Computed properties of MgCo6Ga6 (P6/mmm)

This crystal was modelled from MgCo6Ge6 (P6/mmm) by replacing Ge by Ga.

The DFT code relaxed the cell in PBEsol, with the DFT code's soft PAW datasets, plane waves to 420 eV, Gaussian smearing of 0.1 eV. A copy was also relaxed with the machine-learned potential SevenNet-l3i5 and r2SCAN.

Computing times, on virtual CPUs of a shared Intel Xeon (Granite Rapids) server
Method | k-points | One run
PBEsol | 8×8×4 | 1.8 min on 2 CPUs
r2SCAN | 8×8×4 | 2.9 min on 2 CPUs
SevenNet-l3i5 | n/a | under 1 s on 1 CPU
One run is the wall time to compute the 13-atom cell from scratch, at fixed geometry with those k-points, plus any analysis of its bands, orbitals and charges, which differs between methods.

The density of states is a broadened average over interpolated bands, and can be 20% or more from the value at the Fermi level itself. Bulk MgCo6Ga6 was computed with parallel spins. At its relaxed geometry under PBEsol, the lower of two antiparallel starts ends within 15 meV per magnetic atom, so the true order is left open.

Property | PBEsol | SevenNet-l3i5 | r2SCAN
Formation energy (eV/atom) | −0.238 | −0.268 | n/a
Spin moment per atom (μB) | 0.25 | n/a | 0.69
Volume per atom (Å³) | 12.82 | 13.31 | n/a
Bulk modulus (GPa) | n/a | 145 | n/a
Density of states within 0.4 eV of E_F (states/eV per atom) | 0.97 | n/a | 0.53

It has no band gap in PBEsol, and the states at the Fermi level are mainly Co d.

At 0 K, SevenNet-l3i5 finds no imaginary vibration in a supercell of 52 atoms.

The crystal is hexagonal (P6/mmm). Its primitive cell in fractional coordinates:
a, b, c = 4.925, 4.925, 7.936 Å; α, β, γ = 90°, 90°, 120°
Mg 0 0 0
Co 0.5 0 0.7539
Co 0 0.5 0.7539
Co 0.5 0.5 0.7539
Co 0 0.5 0.2461
Co 0.5 0 0.2461
Co 0.5 0.5 0.2461
Ga 0.6667 0.3333 0.5
Ga 0.3333 0.6667 0.5
Ga 0.6667 0.3333 0
Ga 0 0 0.334
Ga 0 0 0.666
Ga 0.3333 0.6667 0